Hexagonal SrSnS3 from first principles

This crystal was derived from SrTiS3 (P63/mmc) by replacing Ti by Sn.

PBEsol: plane-wave DFT, gave the structure
PET-OMat-S: machine-learned potential, relaxed for itself

Computing times, on virtual CPUs of a shared Intel Xeon (Granite Rapids) server
Method | k-points | One run
PBEsol | 6×6×6 | 16 s on 1 CPU
PET-OMat-S | n/a | under 1 s on 1 CPU
One run is the wall time to compute the 10-atom cell from scratch, at fixed geometry with those k-points, plus any analysis of its bands, orbitals and charges, which differs between methods.

A machine-learned potential finds that this structure, once disturbed, distorts and gains at least 129 meV per atom. The density of states is a broadened average over interpolated bands, and can be 20% or more from the value at the Fermi level itself. The orbitals' densities at the program's own Fermi level add up to more than the PBEsol density of states. Two such values in three are over 10% too low, and some by half. The formation energy's elemental references include the S8 molecule.

The crystal is hexagonal (P63/mmc). Its primitive cell in POSCAR format:
SrSnS3
1.0
6.6986 0 0
-3.3493 5.8012 0
0 0 6.2401
S Sn Sr
6 2 2
Direct
0.8274 0.6548 0.75
0.3452 0.1726 0.75
0.8274 0.1726 0.75
0.1726 0.3452 0.25
0.6548 0.8274 0.25
0.1726 0.8274 0.25
0 0 0
0 0 0.5
0.6667 0.3333 0.25
0.3333 0.6667 0.75

At 0 K, PBEsol finds it unstable, with imaginary vibration at the zone centre (down to 143i cm⁻¹).

Property | PBEsol | PET-OMat-S
Formation energy (eV/atom) | −0.950 | −0.897
Volume per atom (Å³) | 24.25 | 25.53
Density of states at E_F (states/eV per atom) | 0.13 | n/a
Highest phonon at Γ (cm⁻¹) | 350 | 338

It has no band gap in PBEsol, and the states at the Fermi level are mainly S p.